Crystal record: W2Re2S3Se5 (P3m1)

This crystal was built from W2Mo2S3Se5 (P3m1; itself made from WSe2 by substitution) by replacing Mo by Re.

How was it computed?
PBE+D3(BJ): plane-wave DFT (our DFT code), gave the structure

Computing times, on virtual CPUs of a shared Intel Xeon (Granite Rapids) server
Method | k-points | One run
PBE+D3(BJ) (our DFT code) | 11×11×1 | 1.8 min on 1 CPU
HSE06 (our DFT code) | 6×6×1 | 3.4 min on 2 CPUs
One run is the wall time to compute the 12-atom cell from scratch, at fixed geometry with those k-points, plus any analysis of its bands, orbitals and charges, which differs between methods.

A machine-learned potential finds that this structure, once disturbed, distorts and gains at least 26 meV per atom. The density of states is a broadened average over interpolated bands, and can be 20% or more from the value at the Fermi level itself. The formation energy's elemental references include the S8 molecule.

Where are the atoms?
The crystal is trigonal (P3m1). Its primitive cell in extended XYZ format, in Å:
12
Lattice="3.1931 0 0 -1.5965 2.7653 0 0 0 25.2026" pbc="T T T"
S 1.597 0.922 10.968
S 1.597 0.922 7.839
S 0 0 1.615
Se 0 0 4.898
Se 1.597 0.922 23.854
Se 0 0 17.398
Se 1.597 0.922 20.415
Se 0 0 13.931
Re 1.597 0.922 3.096
Re 1.597 0.922 15.662
W 0 0 9.405
W 0 0 22.135

What does the calculation predict?
Property | PBE+D3(BJ)
Formation energy (eV/atom) | −0.459
Volume per atom (Å³) | 18.54
Density of states within 0.4 eV of E_F (states/eV per atom) | 0.43

It has no band gap in PBE+D3(BJ), and the states at the Fermi level are mainly Re d. Local-orbital optB88-vdW in the program CP2K disagrees on the volume per atom, giving 19.97 Å³.